Relaxed structures: Sr2Sn

Films of Sr2Sn with (001) faces were cut to different thicknesses. Each has the bulk's composition, and bare surfaces. The in-plane lattice was held at the bulk's, and all atoms relaxed.

Sr2Sn (Pnma), relaxed in r2SCAN:
{"group": "Pnma", "cell": {"a": 8.463, "b": 5.379, "c": 10.098}, "sites": [["Sn", "4c", 0.2481, 0.75, 0.6058], ["Sr", "4c", 0.0205, 0.25, 0.8207], ["Sr", "4c", 0.1543, 0.25, 0.4256]]}

Sr2Sn (Pnma), relaxed in r2SCAN+D3(BJ):
{"group": "Pnma", "cell": {"a": 8.357, "b": 5.357, "c": 10.041}, "sites": [["Sn", "4c", 0.2489, 0.75, 0.6054], ["Sr", "4c", 0.0205, 0.25, 0.8184], ["Sr", "4c", 0.1566, 0.25, 0.4255]]}

The (001) surface of Sr2Sn (Pnma), 5.0 Å film, relaxed in r2SCAN:
6
Lattice="8.4616 0 0 0 5.3788 0 0 0 16.6936" pbc="T T F"
Sr 7.683 1.345 6.963
Sr 3.448 4.034 6.965
Sn 6.347 4.034 8.343
Sn 2.115 1.345 8.35
Sr 5.013 1.345 9.728
Sr 0.779 4.034 9.731

The (001) surface of Sr2Sn (Pnma), 5.0 Å film, relaxed in PBEsol:
6
Lattice="8.1969 0 0 0 5.3529 0 0 0 16.6936" pbc="T T F"
Sr 7.398 1.338 6.914
Sr 3.295 4.015 6.918
Sn 6.148 4.015 8.343
Sn 2.048 1.338 8.351
Sr 4.902 1.338 9.775
Sr 0.799 4.015 9.779

The (001) surface of Sr2Sn (Pnma), 5.0 Å film, relaxed in r2SCAN+D3(BJ):
6
Lattice="8.3626 0 0 0 5.3542 0 0 0 16.6936" pbc="T T F"
Sr 7.579 1.339 6.933
Sr 3.393 4.016 6.936
Sn 6.273 4.016 8.343
Sn 2.09 1.339 8.351
Sr 4.969 1.339 9.758
Sr 0.784 4.016 9.761

The (001) surface of Sr2Sn (Pnma), 10.0 Å film, relaxed in r2SCAN:
12
Lattice="8.4616 0 0 0 5.3788 0 0 0 21.6959" pbc="T T F"
Sr 8.201 1.345 6.725
Sr 3.135 4.034 7.426
Sn 6.446 4.034 7.473
Sn 2.117 1.345 9.214
Sr 5.497 1.345 9.198
Sr 8.451 4.034 10.112
Sr 4.22 4.034 11.584
Sr 1.266 1.345 12.498
Sn 6.347 1.345 12.482
Sn 2.215 4.034 14.223
Sr 7.366 4.034 14.27
Sr 3.971 1.345 14.971

The (001) surface of Sr2Sn (Pnma), 10.0 Å film, relaxed in PBEsol:
12
Lattice="8.1969 0 0 0 5.3529 0 0 0 21.6959" pbc="T T F"
Sr 7.989 1.338 6.704
Sr 2.977 4.015 7.47
Sn 6.276 4.015 7.465
Sr 5.368 1.338 9.18
Sn 2.023 1.338 9.261
Sr 8.155 4.015 10.183
Sr 4.057 4.015 11.513
Sn 6.122 1.338 12.435
Sr 1.27 1.338 12.516
Sn 2.177 4.015 14.231
Sr 7.075 4.015 14.226
Sr 3.89 1.338 14.992

The (001) surface of Sr2Sn (Pnma), 10.0 Å film, relaxed in r2SCAN+D3(BJ):
12
Lattice="8.3626 0 0 0 5.3542 0 0 0 21.6959" pbc="T T F"
Sr 8.12 1.339 6.705
Sr 3.077 4.016 7.433
Sn 6.381 4.016 7.461
Sn 2.086 1.339 9.236
Sr 5.449 1.339 9.191
Sr 8.338 4.016 10.138
Sr 4.157 4.016 11.558
Sr 1.268 1.339 12.505
Sn 6.268 1.339 12.46
Sn 2.2 4.016 14.235
Sr 7.258 4.016 14.263
Sr 3.938 1.339 14.991

The (001) surface of Sr2Sn (Pnma), 15.0 Å film, relaxed in r2SCAN:
18
Lattice="8.4616 0 0 0 5.3788 0 0 0 26.6982" pbc="T T F"
Sr 8.18 1.345 6.707
Sr 3.076 4.034 7.437
Sn 6.408 4.034 7.416
Sr 5.448 1.345 9.133
Sn 2.078 1.345 9.251
Sr 8.342 4.034 10.131
Sr 4.115 4.034 11.559
Sn 6.356 1.345 12.349
Sr 1.306 1.345 12.545
Sr 7.156 4.034 14.153
Sn 2.106 4.034 14.349
Sr 4.346 1.345 15.139
Sr 0.119 1.345 16.568
Sn 6.383 4.034 17.447
Sr 3.013 4.034 17.565
Sn 2.053 1.345 19.282
Sr 5.385 1.345 19.262
Sr 0.282 4.034 19.991

The (001) surface of Sr2Sn (Pnma), 15.0 Å film, relaxed in PBEsol:
18
Lattice="8.1969 0 0 0 5.3529 0 0 0 26.6982" pbc="T T F"
Sr 7.969 1.338 6.713
Sn 6.247 4.015 7.444
Sr 2.933 4.015 7.496
Sr 5.326 1.338 9.153
Sn 1.992 1.338 9.306
Sr 8.077 4.015 10.214
Sr 3.972 4.015 11.518
Sn 6.135 1.338 12.349
Sr 1.314 1.338 12.572
Sr 6.883 4.015 14.127
Sn 2.062 4.015 14.349
Sr 4.225 1.338 15.181
Sr 0.12 1.338 16.484
Sn 6.204 4.015 17.393
Sr 2.871 4.015 17.545
Sr 5.264 1.338 19.202
Sn 1.95 1.338 19.254
Sr 0.228 4.015 19.985

The (001) surface of Sr2Sn (Pnma), 15.0 Å film, relaxed in r2SCAN+D3(BJ):
18
Lattice="8.3626 0 0 0 5.3542 0 0 0 26.6982" pbc="T T F"
Sr 8.098 1.339 6.701
Sn 6.345 4.016 7.422
Sr 3.021 4.016 7.451
Sr 5.402 1.339 9.142
Sn 2.05 1.339 9.277
Sr 8.242 4.016 10.165
Sr 4.059 4.016 11.543
Sn 6.276 1.339 12.348
Sr 1.308 1.339 12.554
Sr 7.055 4.016 14.144
Sn 2.087 4.016 14.351
Sr 4.304 1.339 15.155
Sr 0.121 1.339 16.534
Sn 6.312 4.016 17.421
Sr 2.96 4.016 17.556
Sr 5.342 1.339 19.247
Sn 2.018 1.339 19.277
Sr 0.265 4.016 19.998

The (001) surface of Sr2Sn (Pnma), 20.0 Å film, relaxed in r2SCAN:
24
Lattice="8.4616 0 0 0 5.3788 0 0 0 31.7005" pbc="T T F"
Sr 8.202 1.345 6.682
Sr 3.093 4.034 7.42
Sn 6.427 4.034 7.385
Sr 5.466 1.345 9.103
Sn 2.097 1.345 9.239
Sr 8.354 4.034 10.105
Sr 4.136 4.034 11.545
Sn 6.382 1.345 12.312
Sr 1.341 1.345 12.54
Sr 7.188 4.034 14.106
Sn 2.127 4.034 14.365
Sr 4.418 1.345 15.151
Sr 0.188 1.345 16.55
Sn 6.358 4.034 17.336
Sr 2.958 4.034 17.595
Sr 5.572 1.345 19.161
Sn 2.151 1.345 19.388
Sr 8.367 4.034 20.156
Sr 4.124 4.034 21.595
Sn 6.328 1.345 22.462
Sr 1.235 1.345 22.598
Sn 2.196 4.034 24.316
Sr 7.324 4.034 24.28
Sr 3.971 1.345 25.018

The (001) surface of Sr2Sn (Pnma), 20.0 Å film, relaxed in PBEsol:
24
Lattice="8.1969 0 0 0 5.3529 0 0 0 31.7005" pbc="T T F"
Sr 7.986 1.338 6.709
Sn 6.26 4.015 7.441
Sr 2.944 4.015 7.499
Sr 5.339 1.338 9.147
Sn 2.004 1.338 9.314
Sr 8.088 4.015 10.212
Sr 3.99 4.015 11.523
Sn 6.154 1.338 12.34
Sr 1.347 1.338 12.585
Sr 6.908 4.015 14.109
Sn 2.078 4.015 14.382
Sr 4.28 1.338 15.213
Sr 0.182 1.338 16.488
Sn 6.176 4.015 17.319
Sr 2.81 4.015 17.591
Sr 5.445 1.338 19.116
Sn 2.055 1.338 19.36
Sr 8.089 4.015 20.178
Sr 3.989 4.015 21.488
Sn 6.103 1.338 22.386
Sr 1.241 1.338 22.553
Sr 7.043 4.015 24.202
Sn 2.162 4.015 24.26
Sr 3.887 1.338 24.991

The (001) surface of Sr2Sn (Pnma), 20.0 Å film, relaxed in r2SCAN+D3(BJ):
24
Lattice="8.3626 0 0 0 5.3542 0 0 0 31.7005" pbc="T T F"
Sr 8.12 1.339 6.689
Sr 3.04 4.016 7.449
Sn 6.365 4.016 7.406
Sr 5.42 1.339 9.128
Sn 2.069 1.339 9.278
Sr 8.255 4.016 10.154
Sr 4.078 4.016 11.544
Sn 6.299 1.339 12.328
Sr 1.34 1.339 12.56
Sr 7.083 4.016 14.112
Sn 2.103 4.016 14.374
Sr 4.365 1.339 15.176
Sr 0.184 1.339 16.524
Sn 6.285 4.016 17.327
Sr 2.902 4.016 17.589
Sr 5.521 1.339 19.141
Sn 2.118 1.339 19.373
Sr 8.259 4.016 20.157
Sr 4.074 4.016 21.547
Sn 6.25 1.339 22.423
Sr 1.239 1.339 22.572
Sn 2.184 4.016 24.294
Sr 7.221 4.016 24.252
Sr 3.939 1.339 25.011
